Relaxed structures: Au3CuIn

Films of Au3CuIn were cut with (001) or (100) faces. Each has the bulk's composition, and bare surfaces. Indices refer to the conventional cell of the ordered crystal (Pmmn). The in-plane lattice was held at the bulk's, and all atoms relaxed.

Au3CuIn (Pmmn), relaxed in PBEsol:
{"group": "Pmmn", "origin": 2, "cell": {"a": 4.172, "b": 5.497, "c": 7.823}, "sites": [["Au", "2b", 0.25, 0.75, 0.9316], ["Au", "4e", 0.25, 0.0005, 0.2546], ["Cu", "2a", 0.25, 0.25, 0.8729], ["In", "2b", 0.25, 0.75, 0.5626]]}

Au3CuIn (Pmmn), relaxed in r2SCAN+SOC:
{"group": "Pmmn", "origin": 2, "cell": {"a": 4.196, "b": 5.523, "c": 7.859}, "sites": [["Au", "2b", 0.25, 0.75, 0.9326], ["Au", "4e", 0.25, 0.0002, 0.2566], ["Cu", "2a", 0.25, 0.25, 0.8726], ["In", "2b", 0.25, 0.75, 0.5637]]}

The (001) surface of Au3CuIn (Pmmn), 15.6 Å film, relaxed in r2SCAN:
20
Lattice="4.1858 0 0 0 5.5575 0 0 0 27.6676" pbc="T T F"
In 2.093 0 6.472
Au 0 1.402 7.827
Au 0 4.156 7.827
Cu 2.093 2.779 8.787
Au 2.093 0 9.409
Au 0 2.779 10.374
Cu 0 0 10.944
Au 2.093 1.399 11.941
Au 2.093 4.159 11.941
In 0 2.779 13.32
In 2.093 0 14.347
Au 0 1.38 15.726
Au 0 4.177 15.726
Cu 2.093 2.779 16.724
Au 2.093 0 17.293
Au 0 2.779 18.258
Cu 0 0 18.88
Au 2.093 1.377 19.84
Au 2.093 4.18 19.84
In 0 2.779 21.196

The (001) surface of Au3CuIn (Pmmn), 15.6 Å film, relaxed in PBEsol:
20
Lattice="4.1717 0 0 0 5.497 0 0 0 27.6676" pbc="T T F"
In 2.086 0 6.554
Au 0 1.383 7.897
Au 0 4.114 7.897
Cu 2.086 2.748 8.846
Au 2.086 0 9.439
Au 0 2.748 10.414
Cu 0 0 10.959
Au 2.086 1.386 11.935
Au 2.086 4.111 11.935
In 0 2.748 13.333
In 2.086 0 14.334
Au 0 1.362 15.733
Au 0 4.135 15.733
Cu 2.086 2.748 16.709
Au 2.086 0 17.253
Au 0 2.748 18.228
Cu 0 0 18.822
Au 2.086 1.366 19.77
Au 2.086 4.131 19.77
In 0 2.748 21.114

The (001) surface of Au3CuIn (Pmmn), 15.6 Å film, relaxed in r2SCAN+SOC:
20
Lattice="4.1959 0 0 0 5.523 0 0 0 27.6676" pbc="T T F"
In 2.098 0 6.499
Au 0 1.387 7.871
Au 0 4.136 7.871
Cu 2.098 2.761 8.812
Au 2.098 0 9.426
Au 0 2.761 10.392
Cu 0 0 10.952
Au 2.098 1.391 11.943
Au 2.098 4.132 11.943
In 0 2.761 13.322
In 2.098 0 14.346
Au 0 1.37 15.725
Au 0 4.153 15.725
Cu 2.098 2.761 16.716
Au 2.098 0 17.275
Au 0 2.761 18.242
Cu 0 0 18.855
Au 2.098 1.374 19.797
Au 2.098 4.149 19.797
In 0 2.761 21.169

The (100) surface of Au3CuIn (Pmmn), 8.3 Å film, relaxed in r2SCAN:
20
Lattice="5.5575 0 0 0 7.8971 0 0 0 19.2578" pbc="T T F"
Au 1.378 1.856 6.502
Au 4.18 1.856 6.502
In 2.779 4.329 6.453
Au 2.779 7.26 6.464
Cu 0 7.384 6.571
Au 1.361 5.792 8.477
Au 4.196 5.792 8.477
Cu 2.779 1.168 8.59
In 0 3.381 8.557
Au 0 0.562 8.835
Au 2.779 7.335 10.422
In 2.779 4.516 10.701
Cu 0 6.729 10.668
Au 1.418 2.106 10.781
Au 4.14 2.106 10.781
Cu 2.779 0.513 12.686
Au 0 0.637 12.794
In 0 3.568 12.805
Au 1.401 6.041 12.756
Au 4.156 6.041 12.756

The (100) surface of Au3CuIn (Pmmn), 8.3 Å film, relaxed in PBEsol:
20
Lattice="5.497 0 0 0 7.8235 0 0 0 19.2578" pbc="T T F"
Au 1.364 1.838 6.513
Au 4.133 1.838 6.513
In 2.748 4.287 6.508
Au 2.748 7.191 6.458
Cu 0 7.294 6.547
Au 1.349 5.788 8.487
Au 4.148 5.788 8.487
Cu 2.748 1.093 8.591
In 0 3.377 8.577
Au 0 0.581 8.786
Au 2.748 7.243 10.472
In 2.748 4.446 10.681
Cu 0 6.731 10.667
Au 1.399 2.035 10.77
Au 4.098 2.035 10.77
Cu 2.748 0.529 12.71
Au 1.384 5.986 12.745
Au 4.113 5.986 12.745
Au 0 0.633 12.8
In 0 3.537 12.75

The (100) surface of Au3CuIn (Pmmn), 8.3 Å film, relaxed in r2SCAN+SOC:
20
Lattice="5.523 0 0 0 7.8577 0 0 0 19.2578" pbc="T T F"
In 2.761 4.321 6.446
Au 2.761 7.222 6.445
Au 1.372 1.852 6.497
Au 4.151 1.852 6.497
Cu 0 7.336 6.553
In 0 3.375 8.544
Au 1.357 5.782 8.485
Au 4.166 5.782 8.485
Cu 2.761 1.115 8.582
Au 0 0.572 8.805
Au 2.761 7.286 10.453
In 2.761 4.482 10.713
Cu 0 6.743 10.676
Au 1.404 2.076 10.772
Au 4.118 2.076 10.772
Cu 2.761 0.522 12.705
Au 0 0.636 12.812
In 0 3.537 12.812
Au 1.389 6.006 12.761
Au 4.134 6.006 12.761
